Orthorhombic GdYNi10 from first principles

The starting structure is that of LaYNi10 (Pmmm), with La replaced by Gd.

Method
VASP relaxed the atoms and the lattice in PBE+U, with PBE PAW potentials (Ni_pv, Y_sv, Gd), a 520 eV cutoff, Gaussian smearing of 0.1 eV, U = 6 eV on Gd f and 7×6×3 k-points along the computed cell's own vectors. The spins are collinear and spin–orbit coupling is left out, so no moment has an orbital part. An atom's moment is the part within a sphere round it, so the atoms' moments needn't add up to the cell's. In a test, a search of spin orders like the one below ended with antiparallel spins for three in four known antiferromagnets, and with parallel ones for seven in eight ferromagnets.

Computing times, on virtual CPUs of a shared server
Method | k-points | Work | Runs | Total CPU time
PBE+U (VASP) | 7×6×3 | 1 cell of 12 atoms, relaxed | 5 | 19 h
A total includes any relaxation, mostly from another method's geometry, and further runs for band edges, spin states, other properties or references, whose cells and meshes can differ.

The PBE+U formation energy is against the pure elements, each relaxed by the same method, and has no fitted corrections. In a test on known compounds, such values lay typically 0.05 eV per atom from measured enthalpies, and over 0.18 in one case of ten. It doesn't show whether the crystal is stable against other compounds.

Structure
The crystal is orthorhombic, Pmmm (No. 47), with a = 3.955 Å, b = 4.881 Å, c = 8.463 Å. These and the sites are of the conventional cell, and the computed one has 12 atoms.

Element | Site | Position | Spin moment in PBE+U (μB)
Ni | 2r | 0, 1/2, 0.3346 | −0.32
Ni | 2q | 0, 0, 0.1681 | −0.33
Ni | 1h | 1/2, 1/2, 1/2 | −0.40
Ni | 1b | 1/2, 0, 0 | −0.41
Ni | 4v | 1/2, 0.2494, 0.2513 | −0.42
Y | 1c | 0, 0, 1/2 | 0.09
Gd | 1e | 0, 1/2, 0 | 6.93

Results
Net spin moment of the 12-atom cell: PBE+U gives 3.85 μB
Formation energy: PBE+U gives −0.313 eV/atom
Volume: PBE+U gives 13.61 Å³ per atom

In PBE+U the state given has antiparallel spins that don't cancel, and no gap or one of under 0.1 eV. Its spins started with sizes of 1.5 μB on Ni and 7 μB on Gd. The crystal was first relaxed from a start with the spin of Gd opposed to those of the 3d metals, and two other patterns of signs were then tried at that geometry. The first state is the one given. The nearest other had parallel spins, with a net moment of 10.15 μB for this cell, and lay 4 meV per atom of Gd or Ni above it. So small a difference leaves the true order open. The relaxation kept the symmetry of the atoms and their starting spins. Any distortions of under 0.02 Å were then averaged out.